Relaxed structures from a DFT study of interstitial N in Cu2O (Pn-3m)

They can include metastable forms and reference structures, such as a clean host or a free molecule. Learned potentials proposed many of the starting structures, and made any amorphous part.

A periodic cell (Cu36NO18, charge -3), relaxed in r2SCAN:
55
Lattice="0 -4.2466 -8.4931 -8.4931 0 4.2466 -4.2466 8.4931 0" pbc="T T T"
O -3.125 1.182 -7.546
Cu -4.203 2.212 -6.431
Cu -6.173 -0.303 -6.333
Cu -2.253 0.191 -6.277
Cu -6.421 4.293 -6.261
Cu -4.258 -2.268 -6.213
O -5.295 3.178 -5.288
O -5.299 -1.263 -5.041
O -1.367 -0.675 -4.906
Cu -10.372 2.144 -4.426
Cu -8.46 4.058 -4.401
Cu -8.49 -0.051 -4.294
Cu -4.284 -0.01 -4.165
Cu -6.368 2.094 -4.242
N -10.433 4.319 -4.172
Cu -4.23 4.291 -4.246
Cu -6.689 -2.135 -4.036
Cu -2.293 -2.027 -4.048
O -3.143 1.133 -3.264
O -7.483 1.061 -3.185
O -7.551 5.217 -3.166
O -8.082 -2.849 -2.91
Cu -8.61 2.22 -2.279
Cu -4.195 2.173 -2.193
Cu -6.369 4.227 -2.176
Cu -10.972 4.486 -2.177
Cu -6.419 0.005 -2.112
Cu -2.159 0.134 -2.065
Cu -8.601 6.306 -2.104
Cu -4.347 6.501 -2.034
Cu -8.92 -1.787 -1.77
O -9.733 3.332 -1.287
O -5.242 3.219 -1.117
O -5.34 -1.05 -1.042
O -5.396 7.61 -0.938
Cu -8.447 4.056 -0.191
Cu -10.637 2.259 -0.099
Cu -4.152 4.291 -0.069
Cu -6.216 6.228 -0.071
Cu -4.283 0.031 0.028
Cu -6.228 2.092 -0.036
Cu -2.189 2.209 -0.024
Cu -10.687 6.417 0.034
Cu -8.484 0.223 0.188
O -7.017 4.779 0.746
O -3.175 1.091 1.061
O -11.778 5.414 1.14
O -7.176 1.072 1.158
Cu -8.069 5.875 1.771
Cu -10.639 4.306 2.095
Cu -6.081 -0.139 2.182
Cu -8.375 2.087 2.168
O -9.058 6.967 2.758
O -9.577 3.162 3.09
Cu -12.218 8.263 3.942

A periodic cell (Cu36NO18, charge -1), relaxed in r2SCAN:
55
Lattice="0 -4.2466 -8.4931 -8.4931 0 4.2466 -4.2466 8.4931 0" pbc="T T T"
O -3.193 1.078 -7.45
Cu -4.271 2.143 -6.377
Cu -6.425 4.292 -6.3
Cu -4.265 -2.122 -6.244
Cu -2.228 0.152 -6.187
O -9.224 2.679 -5.548
O -5.35 3.182 -5.298
O -5.362 -1.14 -5.091
O -1.252 -0.713 -4.883
Cu -10.474 1.854 -4.409
Cu -8.537 3.997 -4.366
Cu -8.482 -0.031 -4.279
Cu -2.21 2.245 -4.335
Cu -4.258 4.275 -4.276
Cu -6.411 2.125 -4.212
N -10.389 4.588 -4.234
Cu -2.241 -2.043 -4.069
Cu -4.26 0 -4.146
Cu -6.705 -2.041 -4.048
O -3.105 1.092 -3.187
O -7.57 5.218 -3.241
O -7.503 1.08 -3.14
O -8.062 -2.827 -3.007
Cu -10.993 4.505 -2.274
Cu -8.661 2.21 -2.225
Cu -4.197 2.151 -2.158
Cu -6.401 4.246 -2.214
Cu -6.401 0.036 -2.082
Cu -2.053 0.076 -2.053
Cu -8.536 6.347 -2.137
Cu -4.269 6.395 -2.081
Cu -8.764 -1.756 -1.771
O -9.822 3.332 -1.298
O -5.294 3.22 -1.152
O -5.277 -1.026 -1.055
O -5.255 7.531 -0.955
Cu -8.569 4.15 -0.223
Cu -6.238 6.251 -0.099
Cu -4.22 0.046 0.025
Cu -6.225 2.112 -0.013
Cu -2.154 2.178 -0.024
Cu -4.227 4.247 -0.039
Cu -10.623 6.397 -0.014
Cu -8.391 0.16 0.252
O -7.181 4.91 0.742
O -3.181 1.14 1.104
O -11.705 5.346 1.057
O -7.113 1.07 1.202
Cu -8.175 5.987 1.832
Cu -10.612 4.212 2.036
Cu -6.271 4.056 2.112
Cu -6.016 -0.174 2.16
Cu -8.346 2.094 2.15
O -9.537 3.14 3.102
Cu -12.084 8.173 3.899

A periodic cell (Cu36NO18, charge -1, atomic moments summing to 1.8 μB), relaxed in r2SCAN:
55
Lattice="0 -4.2466 -8.4931 -8.4931 0 4.2466 -4.2466 8.4931 0" pbc="T T T"
O -3.178 1.087 -7.474
Cu -4.262 2.135 -6.396
Cu -6.427 4.283 -6.294
Cu -4.26 -2.139 -6.241
Cu -2.226 0.165 -6.199
O -9.207 2.684 -5.56
O -5.339 3.168 -5.308
O -5.349 -1.139 -5.105
O -1.26 -0.697 -4.885
Cu -10.462 1.872 -4.429
Cu -8.494 -0.047 -4.279
Cu -2.208 2.242 -4.345
Cu -8.515 4.016 -4.348
Cu -4.271 4.274 -4.277
Cu -4.254 0.003 -4.154
Cu -6.414 2.12 -4.228
N -10.396 4.579 -4.211
Cu -2.24 -2.027 -4.063
Cu -6.679 -2.014 -4.048
O -7.497 1.065 -3.156
O -3.106 1.098 -3.191
O -7.552 5.234 -3.22
O -8.04 -2.827 -2.977
Cu -8.649 2.196 -2.242
Cu -4.198 2.151 -2.159
Cu -6.396 4.241 -2.204
Cu -10.976 4.502 -2.225
Cu -4.283 -2.134 -2.126
Cu -6.401 0.037 -2.084
Cu -4.268 6.405 -2.074
Cu -2.06 0.086 -2.048
Cu -8.812 -1.762 -1.785
O -9.806 3.316 -1.312
O -5.291 -1.028 -1.05
O -5.292 3.214 -1.146
O -5.259 7.541 -0.954
Cu -8.558 4.148 -0.241
Cu -6.24 6.26 -0.096
Cu -4.226 0.038 0.026
Cu -6.219 2.107 -0.004
Cu -2.165 2.17 -0.027
Cu -4.223 4.253 -0.048
Cu -10.637 6.406 -0.002
Cu -8.393 0.164 0.25
O -7.177 4.906 0.731
O -3.185 1.127 1.104
O -11.72 5.346 1.056
O -7.119 1.071 1.21
Cu -8.196 5.949 1.83
Cu -10.619 4.213 2.031
Cu -6.271 4.051 2.101
Cu -6.038 -0.179 2.158
Cu -8.351 2.09 2.156
O -9.55 3.134 3.097
Cu -12.111 8.2 3.945

A periodic cell (Cu36NO18, charge +1, atomic moments summing to 1.8 μB), relaxed in r2SCAN:
55
Lattice="0 -4.2466 -8.4931 -8.4931 0 4.2466 -4.2466 8.4931 0" pbc="T T T"
O -3.291 1.204 -7.554
Cu -2.249 0.186 -6.437
Cu -4.294 2.227 -6.409
Cu -4.344 -2.086 -6.324
Cu -6.423 4.292 -6.297
O -1.129 -0.785 -5.362
O -9.394 3.197 -5.254
O -5.33 3.223 -5.264
O -5.442 -1.111 -5.208
Cu -1.922 -2.015 -4.257
Cu -4.315 0.012 -4.28
Cu -10.593 2.166 -4.318
Cu -4.172 4.277 -4.289
Cu -6.628 -2.17 -4.187
Cu -8.497 -0.029 -4.202
Cu -6.374 2.135 -4.2
Cu -8.244 4.27 -4.201
O -3.168 1.046 -3.271
O -7.838 -3.207 -3.165
N -9.542 5.319 -3.24
O -6.996 5.271 -3.175
O -7.432 1.054 -3.144
Cu -2.141 -0.072 -2.229
Cu -10.791 4.301 -2.166
Cu -8.258 6.303 -2.194
Cu -4.171 6.33 -2.224
Cu -8.732 -1.998 -2.147
Cu -6.312 -0.001 -2.123
Cu -4.202 1.999 -2.091
Cu -8.505 2.138 -2.102
Cu -6.114 4.13 -2.071
O -5.16 -1.086 -1.173
O -5.356 7.301 -1.199
O -9.611 3.249 -1.137
O -5.247 2.978 -0.947
Cu -0.24 -0.064 -0.054
Cu -10.651 2.167 -0.077
Cu -6.394 6.264 -0.095
Cu -10.466 6.398 -0.066
Cu -4.207 -0.024 -0.008
Cu -8.504 0.116 0.026
Cu -2.213 2.128 0.041
Cu -8.509 4.206 -0.016
Cu -4.271 4.203 0.013
Cu -6.379 2.022 0.132
O -11.54 5.33 0.968
O -7.425 5.253 1.041
O -3.266 1.078 1.133
O -7.443 1.004 1.231
Cu -10.556 4.257 2.09
Cu -8.421 6.351 2.135
Cu -6.303 -0.077 2.188
Cu -8.523 2.089 2.244
Cu -6.443 4.184 2.167
O -9.612 3.181 3.241

A periodic cell (Cu36NO18, charge -2, atomic moments summing to 0.9 μB), relaxed in r2SCAN:
55
Lattice="0 -4.2466 -8.4931 -8.4931 0 4.2466 -4.2466 8.4931 0" pbc="T T T"
O -3.123 1.173 -7.534
Cu -4.214 2.186 -6.424
Cu -6.193 -0.271 -6.333
Cu -2.243 0.182 -6.27
Cu -6.417 4.286 -6.278
Cu -4.262 -2.229 -6.216
O -5.302 3.177 -5.298
O -5.33 -1.251 -5.044
O -1.326 -0.707 -4.932
Cu -10.396 2.136 -4.416
Cu -8.471 4.052 -4.413
Cu -8.483 -0.026 -4.283
Cu -4.28 -0.022 -4.168
Cu -6.378 2.106 -4.241
N -10.431 4.348 -4.163
Cu -4.241 4.286 -4.245
Cu -2.273 -2.039 -4.065
Cu -6.686 -2.151 -4.029
O -3.151 1.123 -3.255
O -7.472 1.072 -3.167
O -7.548 5.21 -3.188
O -8.078 -2.895 -2.954
Cu -8.613 2.211 -2.253
Cu -4.192 2.171 -2.178
Cu -6.364 4.239 -2.177
Cu -10.985 4.467 -2.185
Cu -6.407 0.018 -2.091
Cu -2.158 0.118 -2.071
Cu -8.572 6.317 -2.116
Cu -4.331 6.465 -2.058
Cu -8.851 -1.794 -1.795
O -9.739 3.327 -1.271
O -5.25 3.22 -1.112
O -5.312 -1.046 -1.046
O -5.375 7.584 -0.965
Cu -8.464 4.082 -0.185
Cu -10.678 2.252 -0.108
Cu -4.161 4.297 -0.067
Cu -6.234 6.238 -0.079
Cu -4.258 0.043 0.022
Cu -6.226 2.105 -0.012
Cu -2.176 2.199 -0.017
Cu -10.669 6.412 0.012
Cu -8.472 0.175 0.213
O -7.065 4.828 0.773
O -3.174 1.104 1.082
O -11.748 5.393 1.116
O -7.196 1.084 1.166
Cu -8.108 5.918 1.803
Cu -10.627 4.29 2.094
Cu -6.083 -0.13 2.159
Cu -8.392 2.108 2.16
O -9.114 7.004 2.787
O -9.566 3.171 3.114
Cu -12.208 8.233 3.927

A periodic cell (Cu36NO18, atomic moments summing to 0.9 μB), relaxed in r2SCAN:
55
Lattice="0 -4.2466 -8.4931 -8.4931 0 4.2466 -4.2466 8.4931 0" pbc="T T T"
O -3.196 1.061 -7.457
Cu -4.272 2.125 -6.387
Cu -6.42 4.294 -6.313
Cu -4.273 -2.118 -6.247
Cu -2.222 0.144 -6.192
O -9.244 2.7 -5.516
O -5.342 3.182 -5.315
O -5.372 -1.143 -5.098
O -1.242 -0.732 -4.897
Cu -10.475 1.832 -4.401
Cu -2.207 2.235 -4.351
Cu -8.484 -0.035 -4.279
Cu -8.543 4.014 -4.349
Cu -4.263 4.273 -4.278
Cu -6.406 2.133 -4.225
N -10.393 4.622 -4.212
Cu -2.245 -2.045 -4.072
Cu -4.261 -0.012 -4.141
Cu -6.687 -2.013 -4.045
O -7.492 1.076 -3.158
O -3.105 1.09 -3.194
O -7.586 5.228 -3.232
O -8.016 -2.841 -3.001
Cu -4.2 2.147 -2.163
Cu -8.646 2.192 -2.228
Cu -6.415 4.244 -2.211
Cu -10.972 4.493 -2.239
Cu -4.276 -2.122 -2.117
Cu -6.405 0.04 -2.081
Cu -2.049 0.071 -2.06
Cu -4.274 6.382 -2.091
Cu -8.763 -1.776 -1.789
O -9.801 3.325 -1.309
O -5.307 3.21 -1.159
O -5.289 -1.018 -1.046
O -5.237 7.53 -0.963
Cu -8.564 4.176 -0.231
Cu -4.24 4.241 -0.051
Cu -6.236 6.26 -0.102
Cu -4.219 0.05 0.022
Cu -6.231 2.113 -0.005
Cu -2.156 2.173 -0.027
Cu -10.626 6.408 0.001
Cu -8.39 0.143 0.255
O -7.199 4.944 0.757
O -3.188 1.145 1.107
O -11.702 5.336 1.052
O -7.12 1.065 1.211
Cu -8.193 6.008 1.858
Cu -10.609 4.2 2.032
Cu -8.35 2.099 2.138
Cu -6.28 4.058 2.102
Cu -6.026 -0.164 2.16
O -9.531 3.138 3.105
Cu -12.08 8.173 3.917

A periodic cell (Cu36NO18, atomic moments summing to 0.9 μB), relaxed in r2SCAN:
55
Lattice="0 -4.2466 -8.4931 -8.4931 0 4.2466 -4.2466 8.4931 0" pbc="T T T"
O -3.168 0.965 -7.64
O -2.918 -3.329 -7.234
Cu -2.114 -0.011 -6.488
Cu -4.106 1.983 -6.429
Cu -6.162 4.061 -6.201
Cu -6.343 -0.041 -6.038
O -1.055 -1.008 -5.351
O -9.622 3.34 -5.293
O -5.095 2.949 -5.218
O -5.333 -1.065 -4.904
Cu -10.621 2.162 -4.303
Cu -4.099 4.182 -4.273
Cu -2.121 -2.004 -4.234
Cu -8.509 -0.061 -4.23
Cu -6.274 1.963 -4.205
Cu -8.585 4.39 -4.206
Cu -4.116 0.002 -4.11
Cu -6.469 -2.13 -4.01
O -2.86 1.051 -3.26
O -7.457 1.014 -3.165
O -7.503 5.477 -3.205
O -7.553 -3.324 -3.137
Cu -4.072 2.091 -2.371
Cu -6.397 4.273 -2.398
Cu -8.539 -2.192 -2.08
Cu -1.99 -0.072 -2.099
Cu -8.403 2.206 -2.139
Cu -10.585 4.244 -2.122
Cu -4.275 6.258 -2.126
Cu -4.235 -1.998 -2.029
Cu -6.353 0.065 -2.032
O -5.305 3.115 -1.519
O -9.37 3.354 -1.078
O -5.362 7.229 -1.013
O -5.244 -0.916 -0.94
Cu -4.316 4.236 -0.31
Cu -6.392 2.195 -0.246
Cu -8.455 0.063 -0.084
Cu -10.376 2.199 -0.057
Cu -1.991 1.974 0.048
Cu -4.309 8.341 0.008
Cu -8.415 4.345 0.143
Cu -10.551 6.467 0.064
Cu -4.034 -0.085 0.171
Cu -6.429 6.31 0.174
O -7.419 1.159 0.959
N -5.492 3.397 0.989
O -11.619 5.337 1.028
O -7.426 5.307 1.367
Cu -4.263 2.177 1.488
Cu -6.4 0.119 2.074
Cu -8.503 2.121 2.092
Cu -10.616 4.225 2.106
Cu -8.525 6.456 2.258
O -9.585 3.14 3.182

A periodic cell (Cu36NO18, atomic moments summing to 0.9 μB), relaxed in r2SCAN:
55
Lattice="0 -4.2466 -8.4931 -8.4931 0 4.2466 -4.2466 8.4931 0" pbc="T T T"
Cu -4.248 4.245 -8.454
O -3.616 1.082 -7.338
Cu -6.492 4.505 -6.463
Cu -4.292 -1.996 -6.428
Cu -2.334 0.064 -6.368
Cu -4.495 2.334 -6.366
Cu -6.396 0.054 -6.265
O -1.142 -1.021 -5.374
O -5.41 3.541 -5.343
O -5.325 -1.049 -5.243
O -9.707 3.135 -5.203
Cu -2.178 -2.076 -4.29
Cu -4.152 0.008 -4.293
Cu -6.179 2.261 -4.273
Cu -6.365 -2.132 -4.174
Cu -8.226 0.03 -4.191
Cu -8.58 4.238 -4.248
Cu -4.26 4.396 -4.194
Cu -10.868 2.081 -4.137
O -3.038 1.111 -3.32
N -9.591 0.995 -3.233
O -6.948 1.012 -3.201
O -7.44 5.291 -3.249
O -7.423 -3.209 -3.112
Cu -2.048 0.04 -2.196
Cu -8.274 2.003 -2.245
Cu -4.129 2.132 -2.24
Cu -6.381 4.185 -2.222
Cu -8.503 -2.112 -2.089
Cu -6.096 -0.121 -2.067
Cu -10.519 4.259 -2.086
Cu -8.463 6.257 -2.067
Cu -4.257 6.33 -1.971
O -5.286 3.115 -1.204
O -9.328 3.21 -1.141
O -5.356 7.466 -1.032
O -5.248 -1.257 -0.908
Cu -2.043 2.148 -0.151
Cu -8.509 -0.031 -0.066
Cu -6.332 2.043 -0.144
Cu -10.418 2.185 -0.072
Cu -4.242 -0.034 0.026
Cu -4.473 4.241 -0.022
Cu -8.409 4.281 0.034
Cu -6.435 6.442 0.061
Cu -10.612 6.249 0.164
O -7.349 0.974 0.944
O -3.276 1.266 0.891
O -7.453 5.376 1.171
O -11.667 5.231 1.275
Cu -8.345 2.057 2.037
Cu -6.409 -0.057 2.132
Cu -10.477 4.132 2.161
Cu -8.576 6.402 2.213
O -9.293 3.132 3.164

A periodic cell (Cu36NO18, charge -1, atomic moments summing to 1.9 μB), relaxed in r2SCAN:
55
Lattice="0 -4.2466 -8.4931 -8.4931 0 4.2466 -4.2466 8.4931 0" pbc="T T T"
O -3.145 0.917 -7.525
Cu -3.884 2.449 -6.755
Cu -3.965 -2.186 -6.492
N -4.29 4.216 -6.529
Cu -2.089 -0.044 -6.362
Cu -6.286 3.792 -6.215
Cu -0.332 -2.544 -6.008
O -4.892 -0.799 -5.704
O -9.501 3.124 -5.324
O -1 -0.991 -5.217
O -5.527 2.568 -4.983
Cu -5.994 -1.741 -4.595
Cu -3.991 0.09 -4.359
Cu -10.558 1.964 -4.36
Cu -8.314 -3.877 -4.28
Cu -2.187 2.244 -4.26
Cu -8.489 4.251 -4.271
Cu -4.432 3.9 -4.221
Cu -2.115 -2.002 -4.14
Cu -8.694 -0.095 -4.15
Cu -6.7 1.774 -3.907
O -7.162 -2.546 -3.526
O -7.467 5.356 -3.202
O -3.045 1.059 -3.11
O -7.804 0.821 -2.812
Cu -10.685 4.688 -2.311
Cu -6.444 4.234 -2.164
Cu -4.277 -2.098 -2.109
Cu -4.22 2.091 -2.131
Cu -4.244 6.354 -2.131
Cu -1.954 0.013 -2.047
Cu -8.766 2.178 -2.021
Cu -6.487 -0.059 -1.875
O -5.371 3.141 -1.15
O -9.824 3.425 -1.172
O -5.095 7.509 -0.953
O -5.288 -1.089 -0.94
Cu -4.284 4.207 -0.107
Cu -8.61 4.328 -0.128
Cu -2.074 1.993 -0.001
Cu -6.369 2.136 0.009
Cu -10.707 6.307 0.003
Cu -6.273 6.392 -0.042
Cu -4.126 -0.106 0.092
Cu -8.424 0.024 0.121
O -11.873 5.207 0.939
O -7.445 5.304 0.911
O -2.932 0.802 1.146
O -7.364 1.114 1.162
Cu -6.222 4.319 1.862
Cu -10.77 4.208 2.039
Cu -8.524 2.142 2.143
Cu -8.437 6.332 2.08
Cu -6.298 0.014 2.172
O -9.679 3.183 3.123

A periodic cell (Cu36NO18, charge -1, atomic moments summing to 1.9 μB), relaxed in r2SCAN:
55
Lattice="0 -4.2466 -8.4931 -8.4931 0 4.2466 -4.2466 8.4931 0" pbc="T T T"
Cu -4.205 4.14 -8.417
O -3.243 1.106 -7.434
Cu -4.326 -2.182 -6.556
Cu -2.133 0.008 -6.452
Cu -6.357 4.352 -6.46
Cu -4.294 2.183 -6.353
O -5.558 -1.294 -5.512
O -1.055 -1.083 -5.426
O -9.645 3.293 -5.322
O -5.321 3.324 -5.309
Cu -8.967 0.41 -4.658
Cu -4.568 -0.176 -4.461
Cu -2.133 -2.062 -4.297
O -8.425 -1.394 -4.289
Cu -10.679 2.168 -4.278
Cu -6.453 2.274 -4.293
Cu -8.559 4.377 -4.27
Cu -6.416 -2.312 -4.18
Cu -2.256 2.037 -4.168
Cu -4.215 4.338 -4.186
O -3.583 0.933 -3.432
O -7.564 1.168 -3.352
O -7.462 5.422 -3.198
O -11.545 5.015 -2.99
Cu -6.497 0.122 -2.257
Cu -4.447 2.117 -2.287
Cu -4.353 -2.003 -2.203
Cu -2.279 0.222 -2.21
Cu -8.43 -2.277 -2.085
Cu -8.47 2.122 -2.088
Cu -6.389 4.353 -2.143
Cu -4.284 6.476 -2.143
N -1.786 2.188 -1.851
Cu -10.489 4.042 -1.883
O -5.36 7.616 -1.173
O -5.466 -0.969 -1.145
O -5.346 3.237 -1.106
O -9.426 3.028 -0.794
Cu -8.537 0.015 -0.092
Cu -4.292 0.065 -0.148
Cu -6.439 2.162 -0.067
Cu -6.372 6.54 -0.078
Cu -4.298 4.299 -0.027
Cu -10.668 6.436 0.011
Cu -1.691 2.102 0.13
Cu -8.43 4.3 0.093
O -3.157 1.121 0.875
O -7.549 1.134 0.999
O -7.41 5.511 1.046
O -11.619 5.368 1.187
Cu -10.766 3.904 2.047
Cu -6.472 4.252 2.033
Cu -6.484 0.054 2.058
Cu -8.553 6.488 2.124
Cu -8.328 2.141 2.427

A periodic cell (Cu36NO18, charge -2, atomic moments summing to 0.9 μB), relaxed in r2SCAN:
55
Lattice="0 -4.2466 -8.4931 -8.4931 0 4.2466 -4.2466 8.4931 0" pbc="T T T"
O -2.914 0.963 -7.144
Cu -6.198 3.817 -7.071
Cu -6.409 0.088 -6.369
Cu -1.912 -0.212 -6.226
Cu -4.145 -2.11 -6.14
Cu -4.016 2.205 -6.137
O -9.709 3.158 -5.368
O -5.178 -0.82 -5.332
O -0.933 -1.372 -5.194
O -5.177 3.407 -5.168
Cu -6.25 -1.936 -4.36
Cu -8.509 -0.064 -4.282
Cu -6.277 2.277 -4.251
Cu -8.598 4.139 -4.295
Cu -4.26 0.352 -4.248
Cu -2.138 -2.325 -4.135
Cu -10.531 2.016 -4.136
Cu -12.474 3.882 -4.097
Cu -4.115 4.41 -4.08
O -7.325 -3.073 -3.441
O -7.365 1.07 -3.353
O -3.298 1.541 -3.202
O -7.517 5.058 -3.156
Cu -2.366 0.223 -2.359
Cu -8.442 2.096 -2.261
Cu -10.523 4.372 -2.31
Cu -8.378 -2.202 -2.209
Cu -6.313 0.049 -2.249
Cu -8.557 6.248 -2.156
Cu -4.291 6.488 -2.17
O -1.775 -1.403 -1.951
Cu -6.361 4.185 -1.961
Cu -4.225 2.427 -1.914
O -9.506 3.218 -1.265
O -5.259 -0.976 -1.158
O -5.202 3.372 -0.72
Cu -6.748 6.362 -0.353
Cu -10.623 2.401 -0.069
Cu -8.534 4.22 -0.081
Cu -8.46 -0.1 -0.027
Cu -4.241 0.03 0.043
Cu -10.525 6.469 -0.029
Cu -2.181 1.982 0.148
Cu -6.357 2.235 0.122
Cu -4.681 5.004 0.084
N -5.072 6.744 0.67
O -7.515 1.112 0.992
O -7.588 5.268 1.061
O -11.476 5.47 1.196
O -3.232 0.972 1.291
Cu -6.548 -0.016 2.091
Cu -8.618 2.09 2.094
Cu -8.636 6.331 2.101
Cu -10.539 4.275 2.234
O -9.647 3.043 3.284

A periodic cell (Cu36NO18, charge -2, atomic moments summing to 0.9 μB), relaxed in r2SCAN:
55
Lattice="0 -4.2466 -8.4931 -8.4931 0 4.2466 -4.2466 8.4931 0" pbc="T T T"
Cu -4.326 4.264 -8.387
O -3.261 1.028 -7.486
Cu -6.384 4.19 -6.464
Cu -4.298 -2.216 -6.437
Cu -4.293 2.089 -6.415
Cu -2.166 0.093 -6.328
O -5.311 -1.129 -5.341
O -5.347 3.141 -5.348
O -9.746 3.304 -5.322
O -0.984 -0.797 -5.245
Cu -1.943 -2.093 -4.378
Cu -8.418 4.165 -4.403
Cu -4.267 -0.037 -4.271
Cu -10.784 2.211 -4.277
Cu -4.249 4.23 -4.337
Cu -6.423 -2.047 -4.181
Cu -6.346 2.062 -4.231
Cu -2.146 2.155 -4.244
Cu -8.54 0.208 -4.074
O -7.023 4.991 -3.52
O -3.209 1.055 -3.209
O -7.505 -3.114 -3.124
O -7.29 1.048 -3.028
Cu -8.086 6.019 -2.457
Cu -6.13 -0.209 -2.15
Cu -6.223 4.015 -2.169
Cu -4.295 6.442 -2.196
Cu -8.471 -1.944 -2.059
Cu -2.119 -0.003 -2.133
Cu -10.659 4.289 -2.103
Cu -4.306 1.981 -2.031
Cu -8.414 2.124 -2.015
O -4.879 -1.472 -1.413
O -9.567 3.213 -1.07
O -5.324 7.427 -1.015
O -5.419 2.96 -0.896
Cu -4.19 -0.166 -0.21
N -6.597 0.093 -0.239
Cu -10.515 6.387 -0.246
Cu -4.383 4.165 0.035
Cu -6.404 6.353 0.037
Cu -2.29 2.268 0.083
Cu -8.518 4.252 0.056
Cu -8.528 0.252 0.311
Cu -6.628 2.08 0.329
O -11.76 5.447 0.866
O -3.229 0.972 0.969
O -7.492 5.348 1.147
Cu -6.11 -0.267 1.508
O -7.78 1.349 1.68
Cu -6.434 4.197 2.146
Cu -10.819 4.505 2.122
Cu -8.608 6.444 2.151
Cu -8.825 2.524 2.495
O -9.902 3.643 3.464

A periodic cell (Cu36NO18, atomic moments summing to 1 μB), relaxed in r2SCAN:
55
Lattice="0 -4.2466 -8.4931 -8.4931 0 4.2466 -4.2466 8.4931 0" pbc="T T T"
Cu -4.156 3.893 -8.003
N -5.197 2.455 -7.486
O -2.981 1.007 -7.231
Cu -4.196 -2.196 -6.389
Cu -1.974 -0.204 -6.348
Cu -6.255 3.917 -6.35
Cu -3.991 2.092 -6.025
O -5.311 -0.941 -5.597
O -0.925 -1.293 -5.302
O -9.667 3.248 -5.318
O -5.15 3.17 -4.969
Cu -6.309 -2.049 -4.525
Cu -4.407 0.082 -4.351
Cu -8.596 -0.132 -4.346
Cu -8.483 4.205 -4.268
Cu -2.056 -2.283 -4.239
Cu -10.547 2.094 -4.158
Cu -2.182 2.215 -4.247
Cu -6.376 2.104 -4.132
Cu -4.141 4.339 -3.997
O -7.262 -3.14 -3.413
O -7.544 0.963 -3.298
O -3.447 1.259 -3.288
O -7.397 5.201 -3.147
Cu -2.36 0.136 -2.357
Cu -6.409 -0.042 -2.259
Cu -10.501 4.303 -2.253
Cu -8.347 -2.205 -2.248
Cu -4.224 -2.122 -2.185
Cu -8.553 2.041 -2.202
Cu -4.311 6.569 -2.187
Cu -4.229 2.343 -2.007
Cu -6.233 4.317 -1.989
O -1.237 -0.811 -1.343
O -5.29 -1 -1.17
O -9.572 3.142 -1.142
O -5.076 3.452 -0.813
Cu -6.623 6.596 -0.288
Cu -8.418 -0.049 -0.112
Cu -8.609 4.282 -0.089
Cu -4.244 0.026 -0.028
Cu -6.242 2.288 0.015
Cu -10.587 6.482 -0.025
Cu -2.11 1.946 0.052
Cu -4.68 5.064 0.156
O -7.399 1.138 0.873
O -7.633 5.452 0.903
O -3.109 0.872 1.174
O -11.565 5.501 1.196
Cu -6.548 4.331 1.948
Cu -6.374 0.081 2.004
Cu -8.524 2.126 1.952
Cu -10.578 4.267 2.15
Cu -8.652 6.43 2.075
O -9.652 3 3.12
